Relaxed structures: Ta2Pt9Ag

One point defect at a time was put into Ta2Pt9Ag: Ta vacancy; Pt vacancy (site 1 of 4); Pt vacancy (site 4 of 4). The perfect cell has 24 atoms. Its lattice was held, and the atoms relaxed.

Ta2Pt9Ag (P4/mmm), relaxed in r2SCAN:
{"group": "P4/mmm", "cell": {"a": 3.984, "c": 11.829}, "sites": [["Ag", "1a", 0, 0, 0], ["Pt", "1c", 0.5, 0.5, 0], ["Pt", "2e", 0, 0.5, 0.5], ["Pt", "2h", 0.5, 0.5, 0.3374], ["Pt", "4i", 0, 0.5, 0.1744], ["Ta", "2g", 0, 0, 0.3253]]}

Ta2Pt9Ag (P4/mmm), relaxed in PBEsol:
{"group": "P4/mmm", "cell": {"a": 3.96, "c": 11.771}, "sites": [["Ag", "1a", 0, 0, 0], ["Pt", "1c", 0.5, 0.5, 0], ["Pt", "2e", 0, 0.5, 0.5], ["Pt", "2h", 0.5, 0.5, 0.3368], ["Pt", "4i", 0, 0.5, 0.1734], ["Ta", "2g", 0, 0, 0.3257]]}

A neutral Ta vacancy in Ta2Pt9Ag (P4/mmm), 24-atom cell, relaxed in r2SCAN:
{"group": "I4mm", "cell": {"a": 5.634, "c": 23.658}, "sites": [["Ag", "2a", 0, 0, 0.0014], ["Ag", "2a", 0, 0, 0.5017], ["Pt", "4b", 0, 0.5, 0.0005], ["Pt", "4b", 0, 0.5, 0.1691], ["Pt", "4b", 0, 0.5, 0.3312], ["Pt", "8c", 0.2484, 0.2484, 0.0885], ["Pt", "8c", 0.2494, 0.2494, 0.9126], ["Pt", "8c", 0.2497, 0.2497, 0.7496], ["Ta", "2a", 0, 0, 0.3354], ["Ta", "2a", 0, 0, 0.6625], ["Ta", "2a", 0, 0, 0.832]]}

A neutral Ta vacancy in Ta2Pt9Ag (P4/mmm), 24-atom cell, relaxed in PBEsol:
{"group": "I4mm", "cell": {"a": 5.601, "c": 23.542}, "sites": [["Ag", "2a", 0, 0, 0.0013], ["Ag", "2a", 0, 0, 0.5019], ["Pt", "4b", 0, 0.5, 0.0007], ["Pt", "4b", 0, 0.5, 0.1686], ["Pt", "4b", 0, 0.5, 0.3314], ["Pt", "8c", 0.2482, 0.2482, 0.088], ["Pt", "8c", 0.2497, 0.2497, 0.9132], ["Pt", "8c", 0.2499, 0.2499, 0.2494], ["Ta", "2a", 0, 0, 0.3352], ["Ta", "2a", 0, 0, 0.6628], ["Ta", "2a", 0, 0, 0.8322]]}

A neutral Pt vacancy (site 1 of 4) in Ta2Pt9Ag (P4/mmm), 24-atom cell, relaxed in r2SCAN:
{"group": "I4/mmm", "cell": {"a": 5.634, "c": 23.658}, "sites": [["Ag", "4c", 0, 0.5, 0], ["Pt", "2b", 0, 0, 0.5], ["Pt", "4e", 0, 0, 0.1674], ["Pt", "4e", 0, 0, 0.3301], ["Pt", "8f", 0.25, 0.25, 0.25], ["Pt", "16m", 0.249, 0.249, 0.4133], ["Ta", "8g", 0, 0.5, 0.1618]]}

A neutral Pt vacancy (site 1 of 4) in Ta2Pt9Ag (P4/mmm), 24-atom cell, relaxed in PBEsol:
{"group": "I4/mmm", "cell": {"a": 5.601, "c": 23.542}, "sites": [["Ag", "4c", 0, 0.5, 0], ["Pt", "2b", 0, 0, 0.5], ["Pt", "4e", 0, 0, 0.1671], ["Pt", "4e", 0, 0, 0.3306], ["Pt", "8f", 0.25, 0.25, 0.25], ["Pt", "16m", 0.2491, 0.2491, 0.4138], ["Ta", "8g", 0, 0.5, 0.162]]}

A neutral Pt vacancy (site 4 of 4) in Ta2Pt9Ag (P4/mmm), 24-atom cell, relaxed in r2SCAN:
23
Lattice="-3.9838 3.9838 0 -3.9838 -3.9838 0 3.9838 0 11.8291" pbc="T T T"
Pt -5.873 1.992 0.022
Pt -2.095 1.992 0.022
Ag -3.984 -3.834 0.096
Ag -3.984 -0.15 0.096
Pt -5.976 0 2.053
Pt -1.992 0 2.053
Pt -3.984 1.992 2.073
Ta -3.984 -0.036 3.816
Ta 0 0.036 3.816
Pt -2.09 -1.992 3.954
Pt -1.894 1.992 3.954
Pt -3.984 1.992 5.835
Pt -5.976 0 5.893
Pt -1.992 0 5.893
Pt 0 1.992 5.915
Pt -1.975 -1.992 7.831
Pt -2.009 1.992 7.831
Ta -3.984 -0.003 7.988
Ta 0 0.003 7.988
Pt 0 -1.992 9.78
Pt -1.992 0 9.786
Pt 1.992 0 9.786
Pt 0 1.992 9.76

A neutral Pt vacancy (site 4 of 4) in Ta2Pt9Ag (P4/mmm), 24-atom cell, relaxed in PBEsol:
23
Lattice="-3.9602 3.9602 0 -3.9602 -3.9602 0 3.9602 0 11.7708" pbc="T T T"
Pt -5.851 1.98 0.022
Pt -2.069 1.98 0.022
Ag -3.96 -3.827 0.088
Ag -3.96 -0.133 0.088
Pt -5.94 0 2.033
Pt -1.98 0 2.033
Pt -3.96 1.98 2.049
Ta -3.96 -0.039 3.796
Ta 0 0.039 3.796
Pt -2.057 -1.98 3.931
Pt -1.904 1.98 3.931
Pt -3.96 1.98 5.82
Pt -3.96 -1.98 5.875
Pt -5.94 0 5.866
Pt -1.98 0 5.866
Pt -1.97 -1.98 7.801
Pt -1.991 1.98 7.801
Ta -3.96 -0.002 7.942
Ta 0 0.002 7.942
Pt 0 -1.98 9.743
Pt -1.98 0 9.749
Pt 1.98 0 9.749
Pt 0 1.98 9.725
